Relaxed structures: AlB4N5

Biaxial strain was applied to AlB4N5 in the (100) plane. Positive strain is tensile. Indices refer to the conventional cell of the ordered crystal (I-4m2). On the cubic axes of the simpler crystal in which B and Al aren't told apart, (100) is of the type {110}. The atoms and the rest of the lattice relaxed, so that the only stress is the imposed one.

AlB4N5 (I-4m2), relaxed in HSE06 (VASP):
{"group": "I-4m2", "cell": {"a": 2.635, "c": 19.1}, "sites": [["Al", "2a", 0, 0, 0], ["B", "4e", 0, 0, 0.2037], ["B", "4e", 0, 0, 0.3893], ["N", "2c", 0, 0.5, 0.25], ["N", "4f", 0, 0.5, 0.0648], ["N", "4f", 0, 0.5, 0.6574]]}

AlB4N5 (I-4m2), relaxed in PBEsol (Quantum ESPRESSO):
{"group": "I-4m2", "cell": {"a": 2.641, "c": 19.174}, "sites": [["Al", "2a", 0, 0, 0], ["B", "4e", 0, 0, 0.2037], ["B", "4e", 0, 0, 0.3892], ["N", "2c", 0, 0.5, 0.25], ["N", "4f", 0, 0.5, 0.0652], ["N", "4f", 0, 0.5, 0.6575]]}

AlB4N5 (I-4m2), relaxed in LAK (VASP):
{"group": "I-4m2", "cell": {"a": 2.656, "c": 19.225}, "sites": [["Al", "2a", 0, 0, 0], ["B", "4e", 0, 0, 0.2035], ["B", "4e", 0, 0, 0.3899], ["N", "2c", 0, 0.5, 0.25], ["N", "4f", 0, 0.5, 0.0641], ["N", "4f", 0, 0.5, 0.657]]}

AlB4N5 (I-4m2), -0.5% biaxial strain in the (100) plane, relaxed in HSE06 (VASP):
{"group": "Imm2", "cell": {"a": 2.622, "b": 2.639, "c": 19.005}, "sites": [["Al", "2b", 0, 0.5, 0.9999], ["B", "2b", 0, 0.5, 0.2037], ["B", "2b", 0, 0.5, 0.3893], ["B", "2b", 0, 0.5, 0.6107], ["B", "2b", 0, 0.5, 0.7963], ["N", "2a", 0, 0, 0.1574], ["N", "2a", 0, 0, 0.3426], ["N", "2a", 0, 0, 0.5648], ["N", "2a", 0, 0, 0.75], ["N", "2a", 0, 0, 0.9352]]}

AlB4N5 (I-4m2), -0.5% biaxial strain in the (100) plane, relaxed in PBEsol (Quantum ESPRESSO):
{"group": "Imm2", "cell": {"a": 2.628, "b": 2.645, "c": 19.078}, "sites": [["Al", "2b", 0, 0.5, 0.9999], ["B", "2b", 0, 0.5, 0.2037], ["B", "2b", 0, 0.5, 0.3892], ["B", "2b", 0, 0.5, 0.6108], ["B", "2b", 0, 0.5, 0.7962], ["N", "2a", 0, 0, 0.1575], ["N", "2a", 0, 0, 0.3425], ["N", "2a", 0, 0, 0.5652], ["N", "2a", 0, 0, 0.75], ["N", "2a", 0, 0, 0.9348]]}

AlB4N5 (I-4m2), -0.5% biaxial strain in the (100) plane, relaxed in r2SCAN (VASP):
{"group": "Imm2", "cell": {"a": 2.633, "b": 2.65, "c": 19.063}, "sites": [["Al", "2a", 0, 0, 0.9999], ["B", "2a", 0, 0, 0.2036], ["B", "2a", 0, 0, 0.3896], ["B", "2a", 0, 0, 0.6104], ["B", "2a", 0, 0, 0.7964], ["N", "2b", 0, 0.5, 0.1572], ["N", "2b", 0, 0.5, 0.3428], ["N", "2b", 0, 0.5, 0.5645], ["N", "2b", 0, 0.5, 0.75], ["N", "2b", 0, 0.5, 0.9356]]}

AlB4N5 (I-4m2), -0.5% biaxial strain in the (100) plane, relaxed in LAK (VASP):
{"group": "Imm2", "cell": {"a": 2.643, "b": 2.66, "c": 19.129}, "sites": [["Al", "2b", 0, 0.5, 0.9999], ["B", "2b", 0, 0.5, 0.2035], ["B", "2b", 0, 0.5, 0.3899], ["B", "2b", 0, 0.5, 0.6102], ["B", "2b", 0, 0.5, 0.7965], ["N", "2a", 0, 0, 0.157], ["N", "2a", 0, 0, 0.343], ["N", "2a", 0, 0, 0.5641], ["N", "2a", 0, 0, 0.75], ["N", "2a", 0, 0, 0.9359]]}

AlB4N5 (I-4m2), -1% biaxial strain in the (100) plane, relaxed in HSE06 (VASP):
{"group": "Imm2", "cell": {"a": 2.609, "b": 2.643, "c": 18.909}, "sites": [["Al", "2b", 0, 0.5, 0.9999], ["B", "2b", 0, 0.5, 0.2037], ["B", "2b", 0, 0.5, 0.3893], ["B", "2b", 0, 0.5, 0.6107], ["B", "2b", 0, 0.5, 0.7963], ["N", "2a", 0, 0, 0.1574], ["N", "2a", 0, 0, 0.3426], ["N", "2a", 0, 0, 0.5649], ["N", "2a", 0, 0, 0.75], ["N", "2a", 0, 0, 0.9352]]}

AlB4N5 (I-4m2), -1% biaxial strain in the (100) plane, relaxed in PBEsol (Quantum ESPRESSO):
{"group": "Imm2", "cell": {"a": 2.615, "b": 2.649, "c": 18.982}, "sites": [["Al", "2a", 0, 0, 0.9999], ["B", "2a", 0, 0, 0.2037], ["B", "2a", 0, 0, 0.3891], ["B", "2a", 0, 0, 0.6108], ["B", "2a", 0, 0, 0.7962], ["N", "2b", 0, 0.5, 0.1576], ["N", "2b", 0, 0.5, 0.3425], ["N", "2b", 0, 0.5, 0.5653], ["N", "2b", 0, 0.5, 0.75], ["N", "2b", 0, 0.5, 0.9349]]}

AlB4N5 (I-4m2), -1% biaxial strain in the (100) plane, relaxed in r2SCAN (VASP):
{"group": "Imm2", "cell": {"a": 2.62, "b": 2.654, "c": 18.967}, "sites": [["Al", "2a", 0, 0, 0.9999], ["B", "2a", 0, 0, 0.2036], ["B", "2a", 0, 0, 0.3896], ["B", "2a", 0, 0, 0.6105], ["B", "2a", 0, 0, 0.7964], ["N", "2b", 0, 0.5, 0.1573], ["N", "2b", 0, 0.5, 0.3428], ["N", "2b", 0, 0.5, 0.5645], ["N", "2b", 0, 0.5, 0.75], ["N", "2b", 0, 0.5, 0.9356]]}

AlB4N5 (I-4m2), -1% biaxial strain in the (100) plane, relaxed in LAK (VASP):
{"group": "Imm2", "cell": {"a": 2.63, "b": 2.663, "c": 19.033}, "sites": [["Al", "2b", 0, 0.5, 0.9999], ["B", "2b", 0, 0.5, 0.2035], ["B", "2b", 0, 0.5, 0.3898], ["B", "2b", 0, 0.5, 0.6102], ["B", "2b", 0, 0.5, 0.7965], ["N", "2a", 0, 0, 0.1571], ["N", "2a", 0, 0, 0.3429], ["N", "2a", 0, 0, 0.5642], ["N", "2a", 0, 0, 0.75], ["N", "2a", 0, 0, 0.9359]]}

AlB4N5 (I-4m2), -1.5% biaxial strain in the (100) plane, relaxed in HSE06 (VASP):
{"group": "Imm2", "cell": {"a": 2.596, "b": 2.647, "c": 18.814}, "sites": [["Al", "2b", 0, 0.5, 0.9998], ["B", "2b", 0, 0.5, 0.2036], ["B", "2b", 0, 0.5, 0.3892], ["B", "2b", 0, 0.5, 0.6107], ["B", "2b", 0, 0.5, 0.7962], ["N", "2a", 0, 0, 0.1575], ["N", "2a", 0, 0, 0.3426], ["N", "2a", 0, 0, 0.565], ["N", "2a", 0, 0, 0.75], ["N", "2a", 0, 0, 0.9353]]}

AlB4N5 (I-4m2), -1.5% biaxial strain in the (100) plane, relaxed in PBEsol (Quantum ESPRESSO):
{"group": "Imm2", "cell": {"a": 2.602, "b": 2.653, "c": 18.886}, "sites": [["Al", "2b", 0, 0.5, 0.9998], ["B", "2b", 0, 0.5, 0.2037], ["B", "2b", 0, 0.5, 0.3891], ["B", "2b", 0, 0.5, 0.6108], ["B", "2b", 0, 0.5, 0.7962], ["N", "2a", 0, 0, 0.1576], ["N", "2a", 0, 0, 0.3425], ["N", "2a", 0, 0, 0.5654], ["N", "2a", 0, 0, 0.75], ["N", "2a", 0, 0, 0.9349]]}

AlB4N5 (I-4m2), -1.5% biaxial strain in the (100) plane, relaxed in r2SCAN (VASP):
{"group": "Imm2", "cell": {"a": 2.607, "b": 2.658, "c": 18.871}, "sites": [["Al", "2b", 0, 0.5, 0.9998], ["B", "2b", 0, 0.5, 0.2036], ["B", "2b", 0, 0.5, 0.3895], ["B", "2b", 0, 0.5, 0.6105], ["B", "2b", 0, 0.5, 0.7963], ["N", "2a", 0, 0, 0.1573], ["N", "2a", 0, 0, 0.3427], ["N", "2a", 0, 0, 0.5646], ["N", "2a", 0, 0, 0.75], ["N", "2a", 0, 0, 0.9356]]}

AlB4N5 (I-4m2), -1.5% biaxial strain in the (100) plane, relaxed in LAK (VASP):
{"group": "Imm2", "cell": {"a": 2.616, "b": 2.667, "c": 18.937}, "sites": [["Al", "2a", 0, 0, 0.9998], ["B", "2a", 0, 0, 0.2035], ["B", "2a", 0, 0, 0.3898], ["B", "2a", 0, 0, 0.6102], ["B", "2a", 0, 0, 0.7965], ["N", "2b", 0, 0.5, 0.1571], ["N", "2b", 0, 0.5, 0.3429], ["N", "2b", 0, 0.5, 0.5643], ["N", "2b", 0, 0.5, 0.75], ["N", "2b", 0, 0.5, 0.9359]]}

AlB4N5 (I-4m2), -1.5% biaxial strain in the (100) plane, other dimensions held, relaxed in HSE06 (VASP):
{"group": "Imm2", "cell": {"a": 2.596, "b": 2.635, "c": 18.814}, "sites": [["Al", "2b", 0, 0.5, 0.9998], ["B", "2b", 0, 0.5, 0.2037], ["B", "2b", 0, 0.5, 0.3892], ["B", "2b", 0, 0.5, 0.6107], ["B", "2b", 0, 0.5, 0.7962], ["N", "2a", 0, 0, 0.1575], ["N", "2a", 0, 0, 0.3426], ["N", "2a", 0, 0, 0.565], ["N", "2a", 0, 0, 0.75], ["N", "2a", 0, 0, 0.9352]]}

AlB4N5 (I-4m2), -1.5% biaxial strain in the (100) plane, other dimensions held, relaxed in PBEsol (Quantum ESPRESSO):
{"group": "Imm2", "cell": {"a": 2.602, "b": 2.641, "c": 18.886}, "sites": [["Al", "2a", 0, 0, 0.9998], ["B", "2a", 0, 0, 0.2037], ["B", "2a", 0, 0, 0.3891], ["B", "2a", 0, 0, 0.6109], ["B", "2a", 0, 0, 0.7962], ["N", "2b", 0, 0.5, 0.1576], ["N", "2b", 0, 0.5, 0.3425], ["N", "2b", 0, 0.5, 0.5654], ["N", "2b", 0, 0.5, 0.75], ["N", "2b", 0, 0.5, 0.9348]]}

AlB4N5 (I-4m2), -1.5% biaxial strain in the (100) plane, other dimensions held, relaxed in r2SCAN (VASP):
{"group": "Imm2", "cell": {"a": 2.607, "b": 2.646, "c": 18.871}, "sites": [["Al", "2a", 0, 0, 0.9998], ["B", "2a", 0, 0, 0.2036], ["B", "2a", 0, 0, 0.3895], ["B", "2a", 0, 0, 0.6105], ["B", "2a", 0, 0, 0.7963], ["N", "2b", 0, 0.5, 0.1573], ["N", "2b", 0, 0.5, 0.3427], ["N", "2b", 0, 0.5, 0.5646], ["N", "2b", 0, 0.5, 0.75], ["N", "2b", 0, 0.5, 0.9356]]}

AlB4N5 (I-4m2), -1.5% biaxial strain in the (100) plane, other dimensions held, relaxed in LAK (VASP):
{"group": "Imm2", "cell": {"a": 2.616, "b": 2.656, "c": 18.937}, "sites": [["Al", "2b", 0, 0.5, 0.9998], ["B", "2b", 0, 0.5, 0.2035], ["B", "2b", 0, 0.5, 0.3898], ["B", "2b", 0, 0.5, 0.6102], ["B", "2b", 0, 0.5, 0.7965], ["N", "2a", 0, 0, 0.1571], ["N", "2a", 0, 0, 0.3429], ["N", "2a", 0, 0, 0.5643], ["N", "2a", 0, 0, 0.75], ["N", "2a", 0, 0, 0.9359]]}
